Tetragonal Mg2Ag from first principles

The starting structure is Materials Project mp-1185756.

How was it computed?
Structure relaxed by PBEsol in the program VASP. Relaxed separately: the machine-learned potential SevenNet-0.

Computing times, on virtual CPUs of a shared server
Method | k-points | Work | Runs | Total CPU time
PBEsol (VASP) | 11×11×1 or 11×11×11 | 5 cells of 3 to 12 atoms, relaxed, some with phonons and elastic constants | 47 | 45 min
r2SCAN+D3(BJ) (VASP) | 11×11×1 or 11×11×11 | 5 cells of 3 to 12 atoms, fixed geometry | 9 | 26 min
SevenNet-0 | n/a | 5 cells of 3 to 12 atoms, relaxed, some with phonons and elastic constants | 52 | 0.8 min
This crystal was computed as one of a series. A total includes any relaxation, mostly from another method's geometry, and further runs for band edges, spin states, other properties or references, whose cells and meshes can differ.

The Fermi velocity is from interpolated bands, which at times puts it 10 to 20% too low. The density of states is a broadened average over interpolated bands, and can be 20% or more from the value at the Fermi level itself.

What does the calculation predict?
Property | Method and value
Formation energy (eV/atom) | PBEsol gives −0.174, SevenNet-0 gives −0.163
Volume per atom (Å³) | PBEsol gives 19.11, SevenNet-0 gives 19.84
Bulk modulus (GPa) | PBEsol gives 54, SevenNet-0 gives 52
Density of states at E_F (states/eV per atom) | PBEsol gives 0.26
Shear modulus (GPa) | PBEsol gives 27, SevenNet-0 gives 15
Debye temperature from elasticity (K) | PBEsol gives 304, SevenNet-0 gives 233
Highest phonon at Γ (cm⁻¹) | PBEsol gives 266, SevenNet-0 gives 233
Mean Fermi velocity (10⁵ m/s) | PBEsol gives 11.8

It has no band gap in PBEsol. The force field EAM has no result, as it relaxes the parent to another structure.

What is known of its stability?
At 0 K, PBEsol finds no imaginary vibration at the zone centre.

Where are the atoms?
The crystal is tetragonal (I4/mmm). Its primitive cell in extended XYZ format, in Å:
3
Lattice="1.1119 0 -3.1309 0 3.3225 0 4.3369 -1.6612 3.303" pbc="T T T"
Mg 1.48 0 0.525
Mg 3.969 1.661 -0.353
Ag 0.556 1.661 -1.565